Relaxed structures: Sb

Hydrostatic pressure was applied to Sb. The atoms and the lattice relaxed at each pressure.

Sb (R-3m), relaxed in PBE+D3 (Quantum ESPRESSO):
{"group": "R-3m", "cell": {"a": 4.358, "c": 11.246}, "sites": [["Sb", "6c", 0, 0, 0.2655]]}

Sb (R-3m), relaxed in MS2 (VASP):
{"group": "R-3m", "cell": {"a": 4.314, "c": 10.914}, "sites": [["Sb", "6c", 0, 0, 0.2624]]}

Sb (R-3m), at 1.5 GPa, relaxed in PBEsol (VASP):
{"group": "R-3m", "cell": {"a": 4.294, "c": 10.847}, "sites": [["Sb", "6c", 0, 0, 0.262]]}

Sb (R-3m), at 1.5 GPa, relaxed in MS2 (VASP):
{"group": "R-3m", "cell": {"a": 4.283, "c": 10.752}, "sites": [["Sb", "6c", 0, 0, 0.2607]]}

Sb (R-3m), at 1.5 GPa, relaxed in PBE (CP2K):
{"group": "R-3m", "cell": {"a": 4.359, "c": 11.327}, "sites": [["Sb", "6c", 0, 0, 0.2654]]}

Sb (R-3m), at 3 GPa, relaxed in PBEsol (VASP):
{"group": "R-3m", "cell": {"a": 4.265, "c": 10.702}, "sites": [["Sb", "6c", 0, 0, 0.2604]]}

Sb (R-3m), at 3 GPa, relaxed in MS2 (VASP):
{"group": "R-3m", "cell": {"a": 4.255, "c": 10.623}, "sites": [["Sb", "6c", 0, 0, 0.2593]]}

Sb (R-3m), at 3 GPa, relaxed in PBE (CP2K):
{"group": "R-3m", "cell": {"a": 4.329, "c": 11.1}, "sites": [["Sb", "6c", 0, 0, 0.2636]]}

Sb (R-3m), at 6 GPa, relaxed in PBEsol (VASP):
{"group": "R-3m", "cell": {"a": 4.214, "c": 10.465}, "sites": [["Sb", "6c", 0, 0, 0.2573]]}

Sb (R-3m), at 6 GPa, relaxed in PBE+D3 (Quantum ESPRESSO):
{"group": "R-3m", "cell": {"a": 4.243, "c": 10.598}, "sites": [["Sb", "6c", 0, 0, 0.2593]]}

Sb (R-3m), at 6 GPa, relaxed in MS2 (VASP):
{"group": "R-3m", "cell": {"a": 4.212, "c": 10.288}, "sites": [["Sb", "6c", 0, 0, 0.2533]]}

Sb (R-3m), at 6 GPa, relaxed in PBE (CP2K):
{"group": "R-3m", "cell": {"a": 4.276, "c": 10.782}, "sites": [["Sb", "6c", 0, 0, 0.2609]]}
